TaWCo6 (P4/mmm)

This crystal was derived from TaNbCo6 (P4/mmm; itself made from NbCo3 by substitution) by replacing Nb by W.

Structure relaxed by PBEsol in the program VASP. Also run on that structure: LAK (VASP). Relaxed separately: the machine-learned potential SevenNet-0.

Computing times, on virtual CPUs of a shared server
Method | k-points | One run
PBEsol (VASP) | 10×10×5 | 2.2 min on 2 CPUs
LAK (VASP) | 10×10×5 | 12 min on 2 CPUs
SevenNet-0 | n/a | under 1 s on 1 CPU
One run is the wall time to compute the 8-atom cell from scratch, at fixed geometry with those k-points, plus any analysis of its bands, orbitals and charges, which differs between methods.

The density of states is a broadened average over interpolated bands, and can be 20% or more from the value at the Fermi level itself. The properties listed below are for a state with no moment on Co. The k-mesh alone can make changes of about 3% in the density of states, so its trend here is hardly resolved.

The crystal is tetragonal (P4/mmm). Its primitive cell in JSON:
{"lattice_angstrom": [[3.5674, 0.0, 0.0], [0.0, 0.0, -3.5674], [0.0, 7.1361, 0.0]], "species": ["Co", "Co", "Co", "Co", "Co", "Co", "W", "Ta"], "fractional": [[0.5, 0.0, 0.2441], [0.0, 0.5, 0.2441], [0.5, 0.5, 0.0], [0.5, 0.0, 0.7559], [0.0, 0.5, 0.7559], [0.5, 0.5, 0.5], [0.0, 0.0, 0.0], [0.0, 0.0, 0.5]]}

Property | Method and value
Formation energy (eV/atom) | PBEsol gives −0.196, SevenNet-0 gives −0.136
Volume per atom (Å³) | PBEsol gives 11.35, SevenNet-0 gives 11.91
Bulk modulus (GPa) | SevenNet-0 gives 255
Density of states at E_F (states/eV per atom) | PBEsol gives 0.94, LAK gives 0.76

It has no band gap in PBEsol, and the states at the Fermi level are mainly Co d.

At 0 K, SevenNet-0 finds no imaginary vibration in a supercell of 32 atoms.